Computed properties of Sc5PdAl4 (P4/mmm)

This crystal was modelled from Sc5PdGa4 (P4/mmm) by replacing Ga by Al.

We optimised the atoms and lattice with plane-wave PBEsol, keeping the symmetry. For comparison we relaxed it with the hybrid HSE12+SOC, the machine-learned potential PET-OMat-S and r2SCAN.

Computing times, on virtual CPUs of a shared AMD EPYC server
Method | k-points | One run
PBEsol | 10×10×2 | 33 s on 1 CPU
r2SCAN | 10×10×2 | 29 s on 1 CPU
HSE12+SOC | 10×10×2 | 2.2 min on 16 CPUs
PET-OMat-S | n/a | under 1 s on 1 CPU
One run is the wall time to compute the 10-atom cell from scratch, at fixed geometry with those k-points, plus any analysis of its bands, orbitals and charges, which differs between methods.

HSE12+SOC tends to make a metal's bands too wide and its moments too large, so a GGA is often nearer to measurement. HSE12 is a refit of the screened hybrid HSE06, with more exact exchange. The density of states is a broadened average over interpolated bands, and can be 20% or more from the value at the Fermi level itself.

The crystal is tetragonal (P4/mmm). Its primitive cell in POSCAR format:
Sc5PdAl4
1.0
3.3554 0 0
0 3.3554 0
0 0 16.428
Sc Al Pd
5 4 1
Direct
0 0 0
0 0 0.2024
0 0 0.7976
0 0 0.406
0 0 0.594
0.5 0.5 0.1012
0.5 0.5 0.8988
0.5 0.5 0.3038
0.5 0.5 0.6962
0.5 0.5 0.5

Property | PBEsol | HSE12+SOC | PET-OMat-S | r2SCAN
Formation energy (eV/atom) | −0.559 | n/a | −0.539 | −0.586
Volume per atom (Å³) | 18.50 | 18.87 | 19.11 | 18.94
Bulk modulus (GPa) | 88 | n/a | 81 | 88
Density of states at E_F (states/eV per atom) | 0.40 | 0.25 | n/a | 0.36
Shear modulus (GPa) | 40 | n/a | 38 | 40
Highest phonon at Γ (cm⁻¹) | 290 | n/a | 277 | 293

It has no band gap in PBEsol, and the states at the Fermi level are mainly Sc d. It has none in HSE12+SOC either. With 13×13×3 k-points in place of 10×10×2, PBEsol gives a density of states at E_F of 0.45 states/eV per atom.

At 0 K, PBEsol finds no imaginary vibration at the zone centre.